Computed properties of Rh3Co2 (R-3m)

Rh3Co2 was modelled from Rh3Pd2 (R-3m) by replacing Pd by Ni, then replacing Ni by Co.

r2SCAN: meta-GGA DFT (VASP), gave the structure
PBEsol: plane-wave DFT (Quantum ESPRESSO), relaxed for itself
MACE-MPA-0: machine-learned potential, relaxed for itself
optB86b-vdW: plane-wave DFT (VASP), at the r2SCAN geometry

Computing times, on virtual CPUs of a shared Intel Xeon server
Method | k-points | One run
r2SCAN (VASP) | 17×17×17 | not given
PBEsol (Quantum ESPRESSO) | 17×17×17 | 5.8 min on 16 CPUs
optB86b-vdW (VASP) | 17×17×17 | not given
MACE-MPA-0 | n/a | under 1 s on 1 CPU
PBEsol+DMFT (w2dynamics) | 14×14×14 | not given
One run is the wall time to compute the 5-atom cell from scratch, at fixed geometry with those k-points, plus any analysis of its bands, orbitals and charges, which differs between methods. DMFT's k-points and times are for primitive cells, which can have fewer atoms, and one run covers its bands and all the iterations of its loop.

r2SCAN tends to overstate a metal's moments. The density of states is a broadened average over interpolated bands, and can be 20% or more from the value at the Fermi level itself. The spins were started parallel, and another order may lie lower.

Trigonal, R-3m (No. 166, hexagonal axes), with a = 2.644 Å, c = 31.815 Å
Rh 3a (0, 0, 0), 6c (0, 0, 0.4039)
Co 6c (0, 0, 0.1972)

Property | r2SCAN | PBEsol | MACE-MPA-0 | optB86b-vdW
Formation energy (eV/atom) | 0.046 | 0.072 | 0.065 | n/a
Spin moment per atom (μB) | 0.98 | 0.76 | n/a | 0.72
Volume per atom (Å³) | 12.84 | 12.49 | 13.18 | n/a
Bulk modulus (GPa) | n/a | n/a | 244 | n/a
Density of states at E_F (states/eV per atom) | 1.16 | 1.30 | n/a | 1.41

It has no band gap in r2SCAN, and the states at the Fermi level are mainly Rh d and Co d. Dynamical mean-field theory (PBEsol+DMFT in w2dynamics; U = 7.3 eV and J = 0.88 eV on Co d; U = 4.5 eV and J = 0.67 eV on Rh d) describes the paramagnet at 600 K. Such results depend on U and J. The paramagnet is a Fermi liquid. It has a mass enhancement of 2.0 and unscreened d moments of up to 1.0 μB.

At 0 K, MACE-MPA-0 finds no imaginary vibration in a supercell of 80 atoms. In r2SCAN it is unstable against its elements.